Ba2BiTaO6 (Amm2)

The starting structure is that of BaTiO3 (Amm2), with Ti replaced by equal parts of Bi and Ta in one ordered arrangement.

How was it computed?
We optimised the atoms and lattice with plane-wave PBE in VASP, keeping the symmetry. For comparison we relaxed it with the machine-learned potential MACE-MPA-0.

Computing times, on virtual CPUs of a shared server
Method | k-points | One run
PBE (VASP) | 3×6×6 | 3.1 min on 1 CPU
MS2 (VASP) | 3×6×6 | 4.9 min on 2 CPUs
MACE-MPA-0 | n/a | under 1 s on 1 CPU
One run is the wall time to compute the 10-atom cell from scratch, at fixed geometry with those k-points, plus any analysis of its bands, orbitals and charges, which differs between methods.

A machine-learned potential finds that this structure, once disturbed, distorts and gains at least 20 meV per atom. Spin-orbit coupling is left out of the properties listed below, though the crystal holds Bi.

Where are the atoms?
The crystal is orthorhombic (Amm2). Its primitive cell in extended XYZ format, in Å:
10
Lattice="8.3951 0 0 0 3.2011 3.2669 0 -3.2011 3.2669" pbc="T T T"
O 0 -1.51 1.567
O 0 1.51 1.567
O 5.999 0 2.926
O 4.198 1.455 4.752
O 4.198 -1.455 4.752
O 2.396 0 2.926
Ba 6.395 0 0.255
Ba 2 0 0.255
Ta 4.198 0 3.575
Bi 0 0 3.298

Ta has 4 O at 1.87 to 1.91 Å; Bi has 6 O at 2.28 to 2.42 Å.

What does the calculation predict?
Property | PBE | MACE-MPA-0
Band gap (eV) | 1.09 | n/a
Formation energy (eV/atom) | −2.438 | −2.609
Volume per atom (Å³) | 17.56 | 17.34

In PBE the gap is nearly direct; the valence edge is mainly O p and Bi s; the conduction edge is mainly Bi p, Ba d and O p.

What is known of its stability?
At 0 K, MACE-MPA-0 finds it unstable against strain.